Relaxed structures: VMn

Biaxial strain was applied to VMn in the (001) plane. Positive strain is tensile. The atoms and the rest of the lattice relaxed, so that the only stress is the imposed one.

VMn (Pm-3m), -1% biaxial strain in the (001) plane, relaxed in PBEsol (VASP):
{"group": "P4/mmm", "cell": {"a": 2.809, "c": 2.852}, "sites": [["Mn", "1a", 0, 0, 0], ["V", "1d", 0.5, 0.5, 0.5]]}

VMn (Pm-3m), -2% biaxial strain in the (001) plane, relaxed in PBEsol (VASP):
{"group": "P4/mmm", "cell": {"a": 2.78, "c": 2.867}, "sites": [["Mn", "1a", 0, 0, 0], ["V", "1d", 0.5, 0.5, 0.5]]}

VMn (Pm-3m), -3% biaxial strain in the (001) plane, relaxed in PBEsol (VASP):
{"group": "P4/mmm", "cell": {"a": 2.752, "c": 2.886}, "sites": [["Mn", "1a", 0, 0, 0], ["V", "1d", 0.5, 0.5, 0.5]]}

VMn (Pm-3m), -3% biaxial strain in the (001) plane, other dimensions held, relaxed in PBEsol (VASP):
{"group": "P4/mmm", "cell": {"a": 2.752, "c": 2.837}, "sites": [["Mn", "1a", 0, 0, 0], ["V", "1d", 0.5, 0.5, 0.5]]}
